Relaxed structures: Se

In pure Se, one Se atom in 27 was replaced by Si, Br or I. All runs used one cell of 27 atoms, in which the atoms and the lattice relaxed.

Si substituting for Se in Se (P3121), 1 in 27, relaxed in PBE+D3(BJ) (VASP):
27
Lattice="0 7.0702 5.1148 -6.0007 3.4695 -5.023 -6.0007 -3.4695 5.023" pbc="T T T"
Si -4.735 3.484 -3.338
Se -6.316 4.432 -1.765
Se -2.549 2.602 0.019
Se -6.445 2.719 -0.028
Se -4.528 6.128 0.061
Se -6.316 9.607 0.202
Se -10.538 2.16 0.338
Se -6.85 0.015 1.685
Se -3.128 0.015 1.685
Se -4.991 3.582 1.719
Se -1.083 3.556 1.727
Se -7.083 7.013 1.734
Se -3.02 7.161 1.709
Se -9.021 3.408 1.751
Se -4.538 8.409 3.123
Se -8.492 0.923 3.319
Se -4.563 0.862 3.368
Se -10.529 4.441 3.4
Se -6.537 4.459 3.4
Se -2.59 4.467 3.43
Se -8.55 7.967 3.442
Se -6.537 2.641 5.084
Se -2.59 2.632 5.053
Se -4.563 6.237 5.116
Se -8.492 6.177 5.165
Se -4.991 3.517 6.765
Se -6.445 4.381 8.512

Br substituting for Se in Se (P3121), 1 in 27, relaxed in PBE+D3(BJ) (VASP):
27
Lattice="0 7.0545 5.2422 -6.0548 3.4886 -5.1902 -6.0548 -3.4886 5.1902" pbc="T T T"
Br -5.286 3.497 -3.454
Se -6.712 4.544 -1.422
Se -10.563 2.67 0.003
Se -2.494 2.663 -0.01
Se -4.556 6.161 0.038
Se -6.574 2.736 0.086
Se -8.577 6.148 0.073
Se -7.021 0.009 1.736
Se -2.974 0.009 1.736
Se -1 3.499 1.746
Se -9.076 3.537 1.755
Se -5.01 3.555 1.819
Se -3.022 7.023 1.769
Se -7.055 7.062 1.778
Se -8.514 0.89 3.461
Se -4.484 0.885 3.462
Se -10.61 4.4 3.486
Se -6.538 4.421 3.518
Se -2.522 4.412 3.451
Se -8.549 7.897 3.534
Se -4.508 7.89 3.52
Se -0.658 6.016 4.946
Se -6.538 2.651 5.196
Se -8.514 6.182 5.252
Se -4.484 6.187 5.251
Se -5.01 3.517 6.895
Se -6.574 4.335 8.628

I substituting for Se in Se (P3121), 1 in 27, relaxed in PBE+D3(BJ) (VASP):
27
Lattice="0 7.0405 5.2553 -6.0962 3.5014 -5.2308 -6.0962 -3.5014 5.2308" pbc="T T T"
I -5.168 3.506 -3.485
Se -6.796 4.529 -1.424
Se -2.501 2.654 -0.011
Se -4.58 6.169 0.021
Se -6.631 2.718 0.092
Se -8.663 6.163 0.065
Se -7.048 0.004 1.746
Se -3.014 0.004 1.746
Se -9.157 3.532 1.76
Se -1.033 3.491 1.761
Se -5.062 3.55 1.807
Se -3.061 7.018 1.757
Se -7.129 7.059 1.756
Se -8.53 0.879 3.502
Se -4.518 0.906 3.469
Se -10.676 4.381 3.496
Se -6.574 4.403 3.526
Se -2.567 4.388 3.453
Se -4.543 7.848 3.547
Se -8.597 7.896 3.528
Se -0.7 6.021 4.941
Se -4.543 -0.799 5.201
Se -6.574 2.645 5.222
Se -8.53 6.17 5.246
Se -4.518 6.143 5.279
Se -5.062 3.499 6.941
Se -6.631 4.331 8.656
